Cubic Ag4LiZn3 from first principles

Ag4LiZn3 was modelled from AuZn (Pm-3m) by replacing Au by Ag, then replacing 25% of the Zn by Li in an ordered pattern.

How was it computed?
Structure relaxed by r2SCAN in the program VASP. Relaxed separately: PBEsol (GPAW) and the machine-learned potential PET-OMat-S.

Computing times, on virtual CPUs of a shared server
Method | k-points | One run
r2SCAN (VASP) | 8×8×8 | not given
PBEsol (GPAW) | 8×8×8 | 4.8 min on 2 CPUs
PET-OMat-S | n/a | under 1 s on 1 CPU
One run is the wall time to compute the 8-atom cell from scratch, at fixed geometry with those k-points, plus any analysis of its bands, orbitals and charges, which differs between methods.

The density of states is a broadened average over interpolated bands, and can be 20% or more from the value at the Fermi level itself.

Where are the atoms?
The crystal is cubic (Im-3m). Its primitive cell in POSCAR format:
Ag4LiZn3
1.0
-3.1331 0 4.4308
3.1331 0 4.4308
3.1331 4.4308 0
Li Zn Ag
1 3 4
Direct
0 0 0.5
0 0.5 0
0.5 0 0
0.5 0.5 0.5
0 0 0
0 0.5 0.5
0.5 0 0.5
0.5 0.5 0

What does the calculation predict?
Property | r2SCAN | PBEsol | PET-OMat-S
Formation energy (eV/atom) | −0.103 | −0.130 | −0.133
Volume per atom (Å³) | 15.38 | 14.99 | 15.99
Bulk modulus (GPa) | n/a | n/a | 77
Density of states within 0.4 eV of E_F (states/eV per atom) | 0.28 | 0.29 | n/a

It has no band gap in r2SCAN, and the states at the Fermi level are mainly Ag p, Ag d and Zn p.

What is known of its stability?
At 0 K, PET-OMat-S finds no imaginary vibration in a supercell of 64 atoms. Its r2SCAN energy of mixing from AgZn and AgLi in the Pm-3m structure is −33 meV/atom.